Relaxed structures: GaAs

Biaxial strain was applied to GaAs in the (001) plane. Positive strain is tensile. The atoms and the rest of the lattice relaxed, so that the only stress is the imposed one.

GaAs (P42/mnm), relaxed in r2SCAN+D4 (VASP):
{"group": "P4_2/mnm", "cell": {"a": 6.89, "c": 4.0}, "sites": [["As", "4g", 0.183, 0.817, 0], ["Ga", "4f", 0.1758, 0.1758, 0]]}

GaAs (P42/mnm), relaxed in SCAN+rVV10 (VASP):
{"group": "P4_2/mnm", "cell": {"a": 6.899, "c": 3.995}, "sites": [["As", "4g", 0.1819, 0.8181, 0], ["Ga", "4f", 0.1767, 0.1767, 0]]}

GaAs (P42/mnm), relaxed in LDA (CP2K):
{"group": "P4_2/mnm", "cell": {"a": 6.865, "c": 3.981}, "sites": [["As", "4g", 0.1818, 0.8182, 0], ["Ga", "4f", 0.1766, 0.1766, 0]]}

GaAs (P42/mnm), +1.2% biaxial strain in the (001) plane, relaxed in HSE06 (our DFT code):
{"group": "P4_2/mnm", "cell": {"a": 7.026, "c": 3.997}, "sites": [["As", "4g", 0.1807, 0.8193, 0], ["Ga", "4f", 0.1759, 0.1759, 0]]}

GaAs (P42/mnm), +1.2% biaxial strain in the (001) plane, relaxed in PBEsol (GPAW):
{"group": "P4_2/mnm", "cell": {"a": 7.033, "c": 4.002}, "sites": [["As", "4g", 0.1806, 0.8194, 0], ["Ga", "4f", 0.1757, 0.1757, 0]]}

GaAs (P42/mnm), +1.2% biaxial strain in the (001) plane, relaxed in r2SCAN (our DFT code):
{"group": "P4_2/mnm", "cell": {"a": 7.003, "c": 3.987}, "sites": [["As", "4g", 0.1813, 0.8187, 0], ["Ga", "4f", 0.1756, 0.1756, 0]]}

GaAs (P42/mnm), +1.2% biaxial strain in the (001) plane, relaxed in r2SCAN+D4 (VASP):
{"group": "P4_2/mnm", "cell": {"a": 6.974, "c": 3.976}, "sites": [["As", "4g", 0.1816, 0.8184, 0], ["Ga", "4f", 0.1754, 0.1754, 0]]}

GaAs (P42/mnm), +1.2% biaxial strain in the (001) plane, relaxed in SCAN+rVV10 (VASP):
{"group": "P4_2/mnm", "cell": {"a": 6.982, "c": 3.972}, "sites": [["As", "4g", 0.1795, 0.8205, 0], ["Ga", "4f", 0.1777, 0.1777, 0]]}

GaAs (P42/mnm), +1.2% biaxial strain in the (001) plane, relaxed in LDA (CP2K):
{"group": "P4_2/mnm", "cell": {"a": 6.948, "c": 3.956}, "sites": [["As", "4g", 0.1802, 0.8198, 0], ["Ga", "4f", 0.1765, 0.1765, 0]]}

GaAs (P42/mnm), +2.4% biaxial strain in the (001) plane, relaxed in HSE06 (our DFT code):
{"group": "P4_2/mnm", "cell": {"a": 7.109, "c": 3.976}, "sites": [["As", "4g", 0.1792, 0.8208, 0], ["Ga", "4f", 0.1759, 0.1759, 0]]}

GaAs (P42/mnm), +2.4% biaxial strain in the (001) plane, relaxed in PBEsol (GPAW):
{"group": "P4_2/mnm", "cell": {"a": 7.116, "c": 3.978}, "sites": [["As", "4g", 0.1791, 0.8209, 0], ["Ga", "4f", 0.1757, 0.1757, 0]]}

GaAs (P42/mnm), +2.4% biaxial strain in the (001) plane, relaxed in r2SCAN (our DFT code):
{"group": "P4_2/mnm", "cell": {"a": 7.086, "c": 3.966}, "sites": [["As", "4g", 0.1798, 0.8202, 0], ["Ga", "4f", 0.1756, 0.1756, 0]]}

GaAs (P42/mnm), +2.4% biaxial strain in the (001) plane, relaxed in r2SCAN+D4 (VASP):
{"group": "P4_2/mnm", "cell": {"a": 7.057, "c": 3.955}, "sites": [["As", "4g", 0.1804, 0.8196, 0], ["Ga", "4f", 0.1751, 0.1751, 0]]}

GaAs (P42/mnm), +2.4% biaxial strain in the (001) plane, relaxed in LDA (CP2K):
{"group": "P4_2/mnm", "cell": {"a": 7.03, "c": 3.933}, "sites": [["As", "4g", 0.1787, 0.8213, 0], ["Ga", "4f", 0.1764, 0.1764, 0]]}

GaAs (P42/mnm), +3.6% biaxial strain in the (001) plane, relaxed in HSE06 (our DFT code):
{"group": "P4_2/mnm", "cell": {"a": 7.192, "c": 3.957}, "sites": [["As", "4g", 0.1779, 0.8221, 0], ["Ga", "4f", 0.1759, 0.1759, 0]]}

GaAs (P42/mnm), +3.6% biaxial strain in the (001) plane, relaxed in PBEsol (GPAW):
{"group": "P4_2/mnm", "cell": {"a": 7.2, "c": 3.957}, "sites": [["As", "4g", 0.1777, 0.8223, 0], ["Ga", "4f", 0.1755, 0.1755, 0]]}

GaAs (P42/mnm), +3.6% biaxial strain in the (001) plane, relaxed in r2SCAN (our DFT code):
{"group": "P4_2/mnm", "cell": {"a": 7.169, "c": 3.948}, "sites": [["As", "4g", 0.1785, 0.8215, 0], ["Ga", "4f", 0.1757, 0.1757, 0]]}

GaAs (P42/mnm), +3.6% biaxial strain in the (001) plane, relaxed in AM05 (VASP):
{"group": "P4_2/mnm", "cell": {"a": 7.178, "c": 3.948}, "sites": [["As", "4g", 0.1777, 0.8223, 0], ["Ga", "4f", 0.1756, 0.1756, 0]]}

GaAs (P42/mnm), +3.6% biaxial strain in the (001) plane, relaxed in r2SCAN+D4 (VASP):
{"group": "P4_2/mnm", "cell": {"a": 7.139, "c": 3.936}, "sites": [["As", "4g", 0.1792, 0.8208, 0], ["Ga", "4f", 0.1748, 0.1748, 0]]}

GaAs (P42/mnm), +3.6% biaxial strain in the (001) plane, relaxed in SCAN+rVV10 (VASP):
{"group": "P4_2/mnm", "cell": {"a": 7.148, "c": 3.931}, "sites": [["As", "4g", 0.1791, 0.8209, 0], ["Ga", "4f", 0.1746, 0.1746, 0]]}

GaAs (P42/mnm), +3.6% biaxial strain in the (001) plane, relaxed in LDA (CP2K):
{"group": "P4_2/mnm", "cell": {"a": 7.113, "c": 3.914}, "sites": [["As", "4g", 0.1774, 0.8226, 0], ["Ga", "4f", 0.1763, 0.1763, 0]]}

GaAs (P42/mnm), +3.6% biaxial strain in the (001) plane, other dimensions held, relaxed in HSE06 (our DFT code):
{"group": "P4_2/mnm", "cell": {"a": 7.192, "c": 4.021}, "sites": [["As", "4g", 0.1789, 0.8211, 0], ["Ga", "4f", 0.176, 0.176, 0]]}

GaAs (P42/mnm), +3.6% biaxial strain in the (001) plane, other dimensions held, relaxed in PBEsol (GPAW):
{"group": "P4_2/mnm", "cell": {"a": 7.2, "c": 4.03}, "sites": [["As", "4g", 0.1788, 0.8212, 0], ["Ga", "4f", 0.1757, 0.1757, 0]]}

GaAs (P42/mnm), +3.6% biaxial strain in the (001) plane, other dimensions held, relaxed in r2SCAN (our DFT code):
{"group": "P4_2/mnm", "cell": {"a": 7.169, "c": 4.011}, "sites": [["As", "4g", 0.1795, 0.8205, 0], ["Ga", "4f", 0.1758, 0.1758, 0]]}

GaAs (P42/mnm), +3.6% biaxial strain in the (001) plane, other dimensions held, relaxed in r2SCAN+D4 (VASP):
{"group": "P4_2/mnm", "cell": {"a": 7.139, "c": 4.001}, "sites": [["As", "4g", 0.18, 0.82, 0], ["Ga", "4f", 0.1752, 0.1752, 0]]}

GaAs (P42/mnm), +3.6% biaxial strain in the (001) plane, other dimensions held, relaxed in SCAN+rVV10 (VASP):
{"group": "P4_2/mnm", "cell": {"a": 7.148, "c": 3.995}, "sites": [["As", "4g", 0.1796, 0.8204, 0], ["Ga", "4f", 0.1752, 0.1752, 0]]}

GaAs (P42/mnm), +3.6% biaxial strain in the (001) plane, other dimensions held, relaxed in LDA (CP2K):
{"group": "P4_2/mnm", "cell": {"a": 7.113, "c": 3.982}, "sites": [["As", "4g", 0.1784, 0.8216, 0], ["Ga", "4f", 0.1765, 0.1765, 0]]}
